Fe8Cu2Zn3B4 (Cmmm)

The starting structure is that of Rh8Zn5B4 (Cmmm), with Rh replaced by Fe, and the Zn on one of its sites replaced by Cu.

Method
VASP relaxed the atoms and the lattice in PBE, with PBE PAW potentials (B, Fe_pv, Cu, Zn), a 520 eV cutoff, Gaussian smearing of 0.1 eV and 4×4×10 k-points along the computed cell's own vectors. The spins are collinear and spin–orbit coupling is left out, so no moment has an orbital part. An atom's moment is the part within a sphere round it, so the atoms' moments needn't add up to the cell's. In a test, such moments on V to Ni lay typically 0.2 to 0.4 μB from measured ordered moments. In a test, a search of spin orders like the one below ended with antiparallel spins for three in four known antiferromagnets, and with parallel ones for seven in eight ferromagnets.

Computing times, on virtual CPUs of a shared server
Method | k-points | Work | Runs | Total CPU time
PBE (VASP) | 4×4×10 | 1 cell of 17 atoms, relaxed | 5 | 6.8 h
A total includes any relaxation, mostly from another method's geometry, and further runs for band edges, spin states, other properties or references, whose cells and meshes can differ.

The PBE formation energy is against the pure elements, each relaxed by the same method, and has no fitted corrections. In a test on known compounds, such values lay typically 0.05 eV per atom from measured enthalpies, and over 0.18 in one case of ten. It doesn't show whether the crystal is stable against other compounds.

Structure
The crystal is orthorhombic (Cmmm). Its 17-atom cell in JSON:
{"lattice_angstrom": [[4.1146, -7.8164, 0.0], [4.1146, 7.8164, 0.0], [0.0, 0.0, 2.7225]], "species": ["B", "B", "B", "B", "Fe", "Fe", "Fe", "Fe", "Fe", "Fe", "Fe", "Fe", "Cu", "Cu", "Zn", "Zn", "Zn"], "fractional": [[0.4741, 0.1621, 0.5], [0.1621, 0.4741, 0.5], [0.5259, 0.8379, 0.5], [0.8379, 0.5259, 0.5], [0.6304, 0.3696, 0.0], [0.3696, 0.6304, 0.0], [0.936, 0.7319, 0.0], [0.064, 0.2681, 0.0], [0.5, 0.0, 0.0], [0.2681, 0.064, 0.0], [0.7319, 0.936, 0.0], [0.0, 0.5, 0.0], [0.2168, 0.7832, 0.5], [0.7832, 0.2168, 0.5], [0.3494, 0.3494, 0.5], [0.0, 0.0, 0.5], [0.6506, 0.6506, 0.5]]}

Spin moments in μB, in the same order of atoms:
PBE: −0.10 −0.10 −0.10 −0.10 0.91 0.91 1.63 1.63 1.69 1.63 1.63 1.69 0.11 0.11 −0.04 −0.05 −0.04

Results
Property | Method and value
Net spin moment of the 17-atom cell | PBE gives 11.23 μB
Formation energy | PBE gives −0.043 eV/atom
Volume | PBE gives 10.30 Å³ per atom

In PBE the state given has parallel spins, and no gap or one of under 0.1 eV. Its spins started with sizes of 3 μB on Fe. The crystal was first relaxed from a start with parallel spins, and two other patterns of signs were then tried at that geometry. The first state is the one given. The nearest other had antiparallel spins that don't cancel, with a net moment of 9.87 μB for this cell, and lay within 1 meV per atom of Fe of it, above or below. So small a difference leaves the true order open. The relaxation kept the symmetry of the atoms and their starting spins. Any distortions of under 0.02 Å were then averaged out.